Computed properties of Hf2TaS5Se (P3m1)

The starting structure is that of HfS2 (P-3m1), with 1/6 of the S replaced by Se and 1/3 of the Hf replaced by Ta in one ordered arrangement.

The geometry is from PBE+D3(BJ) (VASP, 450 eV cutoff) under symmetry constraints.

Computing times, on virtual CPUs of a shared server
Method | k-points | One run
PBE+D3(BJ) (VASP) | 10×10×2 | 2.7 min on 1 CPU
One run is the wall time to compute the 9-atom cell from scratch, at fixed geometry with those k-points, plus any analysis of its bands, orbitals and charges, which differs between methods.

The density of states is a broadened average over interpolated bands, and can be 20% or more from the value at the Fermi level itself. The formation energy's elemental references include the S8 molecule. The k-mesh alone can make changes of about 3% in the density of states, so its trend here is hardly resolved.

data_Hf2TaS5Se
_symmetry_space_group_name_H-M 'P3m1'
_symmetry_Int_Tables_number 156
_cell_length_a 3.527
_cell_length_b 3.527
_cell_length_c 17.45
_cell_angle_alpha 90
_cell_angle_beta 90
_cell_angle_gamma 120
loop_
_atom_site_label
_atom_site_fract_x
_atom_site_fract_y
_atom_site_fract_z
S1 0 0 0.7538
S2 0.6667 0.3333 0.9155
S3 0.6667 0.3333 0.5831
S4 0 0 0.086
S5 0.6667 0.3333 0.2443
Se1 0 0 0.4212
Hf1 0.3333 0.6667 0.0006
Hf2 0.3333 0.6667 0.6688
Ta1 0.3333 0.6667 0.3267

Method | Formation energy (eV/atom) | Volume per atom (Å³) | Density of states at E_F (states/eV per atom)
PBE+D3(BJ) | −1.436 | 20.88 | 0.28

It has no band gap in PBE+D3(BJ), and the states at the Fermi level are mainly Ta d and Hf d.